Relaxed structures: ScSb

Hydrostatic pressure was applied to ScSb. The atoms and the lattice relaxed at each pressure.

ScSb (Fm-3m), relaxed in BLYP (SIESTA):
{"group": "Fm-3m", "cell": {"a": 5.995}, "sites": [["Sb", "4b", 0, 0, 0.5], ["Sc", "4a", 0, 0, 0]]}

ScSb (Fm-3m), at 1.5 GPa, relaxed in PBEsol (VASP):
{"group": "Fm-3m", "cell": {"a": 5.77}, "sites": [["Sb", "4b", 0, 0, 0.5], ["Sc", "4a", 0, 0, 0]]}

ScSb (Fm-3m), at 1.5 GPa, relaxed in LDA (GPAW):
{"group": "Fm-3m", "cell": {"a": 5.699}, "sites": [["Sb", "4b", 0, 0, 0.5], ["Sc", "4a", 0, 0, 0]]}

ScSb (Fm-3m), at 1.5 GPa, relaxed in BLYP (SIESTA):
{"group": "Fm-3m", "cell": {"a": 5.949}, "sites": [["Sb", "4b", 0, 0, 0.5], ["Sc", "4a", 0, 0, 0]]}

ScSb (Fm-3m), at 3 GPa, relaxed in PBEsol (VASP):
{"group": "Fm-3m", "cell": {"a": 5.735}, "sites": [["Sb", "4b", 0, 0, 0.5], ["Sc", "4a", 0, 0, 0]]}

ScSb (Fm-3m), at 3 GPa, relaxed in LDA (GPAW):
{"group": "Fm-3m", "cell": {"a": 5.666}, "sites": [["Sb", "4b", 0, 0, 0.5], ["Sc", "4a", 0, 0, 0]]}

ScSb (Fm-3m), at 3 GPa, relaxed in BLYP (SIESTA):
{"group": "Fm-3m", "cell": {"a": 5.905}, "sites": [["Sb", "4b", 0, 0, 0.5], ["Sc", "4a", 0, 0, 0]]}

ScSb (Fm-3m), at 4.5 GPa, relaxed in PBEsol (VASP):
{"group": "Fm-3m", "cell": {"a": 5.701}, "sites": [["Sb", "4b", 0, 0, 0.5], ["Sc", "4a", 0, 0, 0]]}

ScSb (Fm-3m), at 4.5 GPa, relaxed in LDA (GPAW):
{"group": "Fm-3m", "cell": {"a": 5.636}, "sites": [["Sb", "4b", 0, 0, 0.5], ["Sc", "4a", 0, 0, 0]]}

ScSb (Fm-3m), at 4.5 GPa, relaxed in BLYP (SIESTA):
{"group": "Fm-3m", "cell": {"a": 5.867}, "sites": [["Sb", "4b", 0, 0, 0.5], ["Sc", "4a", 0, 0, 0]]}
